YInAlP3 (I4mm)

YInAlP3 was built from YScAlN3 (I4mm; itself made from ScN by substitution) by replacing Sc by In, then replacing N by P.

How was it computed?
Structure relaxed by PBEsol in the program VASP. Relaxed separately: the machine-learned potential PET-OMAD-S.

Computing times, on virtual CPUs of a shared server
Method | k-points | One run
PBEsol (VASP) | 11×11×11 | 2.7 min on 8 CPUs
PET-OMAD-S | n/a | under 1 s on 1 CPU
One run is the wall time to compute the 6-atom cell from scratch, at fixed geometry with those k-points, plus any analysis of its bands, orbitals and charges, which differs between methods.

A machine-learned potential finds that this structure, once disturbed, distorts and gains at least 35 meV per atom. The density of states is a broadened average over interpolated bands, and can be 20% or more from the value at the Fermi level itself. The formation energy's elemental references include orthorhombic P.

Where are the atoms?
data_YInAlP3
_symmetry_space_group_name_H-M 'I4mm'
_symmetry_Int_Tables_number 107
_cell_length_a 3.834
_cell_length_b 3.834
_cell_length_c 16.075
_cell_angle_alpha 90
_cell_angle_beta 90
_cell_angle_gamma 90
loop_
_atom_site_label
_atom_site_fract_x
_atom_site_fract_y
_atom_site_fract_z
P1 0 0 0.8449
P2 0 0 0.1551
P3 0 0 0.4967
Al1 0 0 0.999
In1 0 0 0.3327
Y1 0 0 0.6716

What does the calculation predict?
Property | PBEsol | PET-OMAD-S
Formation energy (eV/atom) | −0.562 | −0.564
Volume per atom (Å³) | 19.69 | 19.73
Density of states at E_F (states/eV per atom) | 0.37 | n/a

It has no band gap in PBEsol, and the states at the Fermi level are mainly P p.

What is known of its stability?
At 0 K, PET-OMAD-S finds it unstable, with imaginary vibration at the zone centre (down to 105i cm⁻¹).